Hexagonal Mn6GaBi from first principles

The starting structure is that of Mn3Sn (P6_3/mmc), with Sn replaced by equal parts of Ga and Bi in one ordered arrangement.

VASP relaxed the cell in PBE, with PBE PAW potentials (Mn_pv, Ga_d, Bi_d), a 500 eV cutoff, Gaussian smearing of 0.1 eV. A copy was also relaxed with the machine-learned potential PET-OMat-S.

Computing times, on virtual CPUs of a shared server
Method | k-points | One run
PBE (VASP) | 9×9×10 | 3.6 min on 8 CPUs
PET-OMat-S | n/a | under 1 s on 1 CPU
One run is the wall time to compute the 8-atom cell from scratch, at fixed geometry with those k-points, plus any analysis of its bands, orbitals and charges, which differs between methods.

The density of states is a broadened average over interpolated bands, and can be 20% or more from the value at the Fermi level itself. The formation energy's elemental references include antiferromagnetic fcc Mn. Bulk Mn6GaBi was computed with parallel spins. At its relaxed geometry under PBE, one antiparallel start ends within 15 meV per magnetic atom, so the true order is left open. The k-mesh alone can make changes of about 3% in the density of states, so its trend here is hardly resolved.

The crystal is hexagonal (P-6m2). Its primitive cell in extended XYZ format, in Å:
8
Lattice="0 2.7105 -4.6948 0 2.7105 4.6948 4.2761 0 0" pbc="T T T"
Mn 2.138 4.232 -0.687
Mn 2.138 1.189 -0.687
Mn 2.138 2.711 -3.322
Mn 0 1.309 0.756
Mn 0 4.112 0.756
Mn 0 2.711 3.183
Ga 2.138 2.711 1.565
Bi 0 2.711 -1.565

Formation energy (eV/atom): PBE gives 0.227, PET-OMat-S gives 0.222
Spin moment per atom (μB): PBE gives 1.34
Volume per atom (Å³): PBE gives 13.60, PET-OMat-S gives 13.74
Bulk modulus (GPa): PET-OMat-S gives 71
Density of states at E_F (states/eV per atom): PBE gives 0.90

It has no band gap in PBE, and the states at the Fermi level are mainly Mn d.

At 0 K, PET-OMat-S finds no imaginary vibration in a supercell of 64 atoms. In PBE it is unstable against its elements.